Computed properties of CdMgMoWO8 (P2)

CdMgMoWO8 was derived from CdZnW2O8 (P2; itself made from ZnWO4 by substitution) by replacing Zn by Mg, then replacing 50% of the W by Mo in an ordered pattern.

Method
Structure relaxed by PBE in the program GPAW. Also run on that structure: the hybrid HSE06 (VASP). Relaxed separately: the machine-learned potential PET-MAD-S 1.6.

Computing times, on virtual CPUs of a shared server
Method | k-points | One run
PBE (GPAW) | 5×5×5 | 2.4 min on 4 CPUs
r2SCAN (VASP) | 5×5×5 | not given
HSE06 (VASP) | 3×3×3 | not given
PET-MAD-S 1.6 | n/a | under 1 s on 1 CPU
One run is the wall time to compute the 12-atom cell from scratch, at fixed geometry with those k-points, plus any analysis of its bands, orbitals and charges, which differs between methods.

The HSE06 k-mesh misses a band edge, which was reached by a step of 0.09 eV along the PBE bands. Spin-orbit coupling is left out of the properties listed below, though the crystal holds W.

Structure
data_CdMgMoWO8
_symmetry_space_group_name_H-M 'P2'
_symmetry_Int_Tables_number 3
_cell_length_a 4.903
_cell_length_b 5.876
_cell_length_c 5.035
_cell_angle_alpha 90
_cell_angle_beta 90.94
_cell_angle_gamma 90
loop_
_atom_site_label
_atom_site_fract_x
_atom_site_fract_y
_atom_site_fract_z
O1 0.2147 0.1061 0.1958
O2 0.1995 0.9028 0.6951
O3 0.2485 0.3625 0.6557
O4 0.2488 0.6216 0.1279
Mg1 0.5 0.318 0
Cd1 0.5 0.6891 0.5
Mo1 0 0.1849 0.5
W1 0 0.8219 0

Properties
Property | Method and value
Band gap (eV) | PBE gives 2.61, HSE06 gives 4.01
Formation energy (eV/atom) | PBE gives −2.055
Volume per atom (Å³) | PBE gives 12.09, PET-MAD-S 1.6 gives 11.71
Harmonic-mean electron mass (m_e) | PBE gives 1.905

In PBE the gap is nearly direct; the valence edge is mainly O p; the conduction edge is mainly Mo d and W d.

Stability
At 0 K, PET-MAD-S 1.6 finds it unstable against strain.